Relaxed structures: Ga2AlN3

One point defect at a time was put into Ga2AlN3: N vacancy (site 3 of 6); N vacancy (site 6 of 6); Al-on-Ga antisite (site 3 of 4). The perfect cell has 24 atoms. Its lattice was held, and the atoms relaxed.

Ga2AlN3 (Pm), relaxed in r2SCAN:
{"group": "Pm", "cell": {"a": 5.458, "b": 3.15, "c": 7.718, "beta": 90.06}, "sites": [["Al", "1a", 0.6664, 0, 0.3311], ["Al", "1b", 0.5014, 0.5, 0.0025], ["Ga", "1a", 0.3355, 0, 0.6689], ["Ga", "1a", 0.9982, 0, 0.0001], ["Ga", "1b", 0.1674, 0.5, 0.3335], ["Ga", "1b", 0.831, 0.5, 0.664], ["N", "1a", 0.3416, 0, 0.4167], ["N", "1a", 0.6591, 0, 0.0854], ["N", "1a", 0.9991, 0, 0.7482], ["N", "1b", 0.1735, 0.5, 0.0812], ["N", "1b", 0.5012, 0.5, 0.7581], ["N", "1b", 0.8256, 0.5, 0.4104]]}

A neutral N vacancy (site 3 of 6) in Ga2AlN3 (Pm), 24-atom cell, relaxed in r2SCAN:
23
Lattice="-5.4576 3.1501 -0.0029 5.4576 3.1501 0.0029 -0.0041 3.1501 -7.7181" pbc="T T T"
Ga -0.01 6.306 -7.708
Ga 5.448 6.295 -7.705
N -0.008 3.149 -5.768
N -2.724 4.725 -5.847
N -0.008 6.302 -5.768
Ga 1.863 3.201 -5.197
Ga 1.863 6.249 -5.197
Ga -0.925 4.725 -5.118
Ga 4.477 4.725 -5.141
N 1.866 3.156 -3.226
N -0.954 4.725 -3.16
N 4.5 4.725 -3.155
N 1.866 6.294 -3.226
Al 3.633 3.146 -2.552
Al -1.825 3.154 -2.555
Ga -4.54 4.725 -2.602
Ga 0.912 4.725 -2.577
N 0.948 1.575 -0.619
N 3.593 3.144 -0.639
N -1.864 3.156 -0.642
N 0.947 4.725 -0.629
Al -2.73 4.725 -0.006
Al 2.728 4.725 -0.004

A neutral N vacancy (site 3 of 6) in Ga2AlN3 (Pm), 24-atom cell, relaxed in PBEsol:
23
Lattice="-5.4568 3.1535 -0.0021 5.4568 3.1535 0.0021 -0.0029 3.1535 -7.7208" pbc="T T T"
Al 2.727 4.73 -7.712
Ga -0.007 6.312 -7.711
Ga 5.449 6.302 -7.709
N -0.008 3.152 -5.771
N -2.724 4.73 -5.845
N -0.008 6.308 -5.771
Ga 1.862 3.205 -5.198
Ga 1.862 6.255 -5.198
Ga -0.924 4.73 -5.121
Ga 4.474 4.73 -5.147
N 1.863 3.16 -3.228
N -0.952 4.73 -3.164
N 4.5 4.73 -3.162
N 1.863 6.3 -3.228
Al 3.633 3.149 -2.554
Al -1.824 3.158 -2.556
Ga -4.539 4.73 -2.603
Ga 0.912 4.73 -2.578
N 0.948 1.577 -0.62
N 3.596 3.147 -0.639
N -1.861 3.16 -0.641
N 0.945 4.73 -0.63
Al 2.729 4.73 -0.004

A neutral N vacancy (site 6 of 6) in Ga2AlN3 (Pm), 24-atom cell, relaxed in r2SCAN:
23
Lattice="-5.4576 3.1501 -0.0029 5.4576 3.1501 0.0029 -0.0041 3.1501 -7.7181" pbc="T T T"
Ga -0.017 6.3 -7.715
Ga -0.03 3.15 -7.621
N -2.725 4.726 -5.849
N 2.733 4.725 -5.846
N -0.001 6.3 -5.777
Ga 1.792 3.15 -5.177
Ga -0.892 4.683 -5.174
Ga 4.566 4.767 -5.171
Ga 1.83 6.3 -5.154
N 1.851 3.15 -3.205
N -0.948 4.718 -3.191
N 4.51 4.733 -3.189
N 1.861 6.3 -3.208
Al -1.821 3.15 -2.567
Ga -4.552 4.716 -2.567
Ga 0.906 4.734 -2.564
Al -1.814 6.3 -2.578
N -1.859 3.15 -0.668
N 3.597 3.15 -0.658
N 0.937 1.562 -0.603
N 0.937 4.738 -0.603
Al -2.72 1.581 -0.017
Al -2.72 4.719 -0.017

A neutral N vacancy (site 6 of 6) in Ga2AlN3 (Pm), 24-atom cell, relaxed in PBEsol:
23
Lattice="-5.4568 3.1535 -0.0021 5.4568 3.1535 0.0021 -0.0029 3.1535 -7.7208" pbc="T T T"
Ga -0.015 6.307 -7.718
Ga -0.025 3.154 -7.624
N -2.726 4.731 -5.846
N 2.731 4.73 -5.844
N -0.002 6.307 -5.78
Ga 1.785 3.154 -5.181
Ga -0.89 4.687 -5.175
Ga 4.567 4.774 -5.173
Ga 1.83 6.307 -5.156
N 1.846 3.154 -3.209
N -0.945 4.723 -3.195
N 4.511 4.738 -3.193
N 1.858 6.307 -3.21
Al -1.82 3.154 -2.568
Ga -4.551 4.721 -2.567
Ga 0.906 4.74 -2.565
Al -1.813 6.307 -2.58
N -1.855 3.154 -0.667
N 3.602 3.154 -0.657
N 0.936 1.565 -0.604
N 0.936 4.742 -0.604
Al -2.717 1.582 -0.016
Al -2.717 4.725 -0.016

A neutral Al-on-Ga antisite (site 3 of 4) in Ga2AlN3 (Pm), 24-atom cell, relaxed in r2SCAN:
24
Lattice="-5.4576 3.1501 -0.0029 5.4576 3.1501 0.0029 -0.0041 3.1501 -7.7181" pbc="T T T"
Ga -0.009 6.3 -7.716
N -0.009 3.15 -5.777
N -2.748 4.69 -5.835
N 2.709 4.761 -5.832
N 0.03 6.3 -5.759
Ga -3.629 6.3 -5.166
Al 1.827 6.3 -5.16
Ga -0.927 4.727 -5.127
Ga 4.53 4.724 -5.124
N 1.866 6.3 -3.264
N 1.864 3.15 -3.216
N -0.953 4.725 -3.167
N 4.504 4.725 -3.164
Al -1.828 3.15 -2.558
Al 3.636 3.15 -2.551
Ga -4.541 4.72 -2.585
Ga 0.916 4.73 -2.582
N -1.862 3.15 -0.651
N 3.597 3.15 -0.655
N 0.949 1.573 -0.633
N 0.949 4.727 -0.633
Ga 5.448 3.15 -0.001
Al -2.723 4.728 -0.01
Al 2.735 4.722 -0.007

A neutral Al-on-Ga antisite (site 3 of 4) in Ga2AlN3 (Pm), 24-atom cell, relaxed in PBEsol:
24
Lattice="-5.4568 3.1535 -0.0021 5.4568 3.1535 0.0021 -0.0029 3.1535 -7.7208" pbc="T T T"
Ga -0.007 6.307 -7.718
N -0.009 3.154 -5.78
N -2.747 4.697 -5.834
N 2.71 4.764 -5.832
N 0.028 6.307 -5.763
Ga -3.628 6.307 -5.167
Al 1.827 6.307 -5.161
Ga -0.926 4.732 -5.129
Ga 4.531 4.729 -5.127
N 1.863 6.307 -3.263
N 1.862 3.154 -3.218
N -0.95 4.73 -3.17
N 4.506 4.73 -3.168
Al -1.826 3.154 -2.559
Al 3.637 3.154 -2.554
Ga -4.54 4.726 -2.585
Ga 0.917 4.735 -2.583
N -1.86 3.154 -0.65
N 3.598 3.154 -0.655
N 0.946 1.575 -0.634
N 0.946 4.732 -0.634
Ga 5.448 3.154 -0.002
Al -2.722 4.733 -0.01
Al 2.735 4.727 -0.008
